TiWRuCu (P4mm)

TiWRuCu was derived from TiWAgCu (P4mm; itself made from TiCu by substitution) by replacing Ag by Ru.

PBEsol: plane-wave DFT (VASP), gave the structure
PET-OMat-S: machine-learned potential, relaxed for itself
LAK: meta-GGA DFT (VASP), at the PBEsol geometry

Computing times, on virtual CPUs of a shared server
Method | k-points | One run
PBEsol (VASP) | 12×12×7 | 69 s on 1 CPU
LAK (VASP) | 12×12×7 | 7.3 min on 1 CPU
PET-OMat-S | n/a | under 1 s on 1 CPU
One run is the wall time to compute the 4-atom cell from scratch, at fixed geometry with those k-points, plus any analysis of its bands, orbitals and charges, which differs between methods.

The density of states is a broadened average over interpolated bands, and can be 20% or more from the value at the Fermi level itself. The Fermi velocity is from interpolated bands, which at times puts it 10 to 20% too low.

The crystal is tetragonal, P4mm (No. 99), with a = 3.112 Å, c = 5.768 Å. Its sites are Ti 1b (1/2, 1/2, 0.641); Cu 1b (1/2, 1/2, 0.123); Ru 1a (0, 0, 0.886); W 1a (0, 0, 0.351).

At 0 K, PET-OMat-S finds a vibration that is very soft or unstable. In PBEsol it is unstable against its elements.

Property | PBEsol | PET-OMat-S | LAK
Formation energy (eV/atom) | 0.039 | 0.049 | n/a
Volume per atom (Å³) | 13.97 | 14.42 | n/a
Bulk modulus (GPa) | n/a | 203 | n/a
Density of states at E_F (states/eV per atom) | 0.70 | n/a | 0.56
Mean Fermi velocity (10⁵ m/s) | 3.3 | n/a | 3.7

It has no band gap in PBEsol, and the states at the Fermi level are mainly W d and Ru d.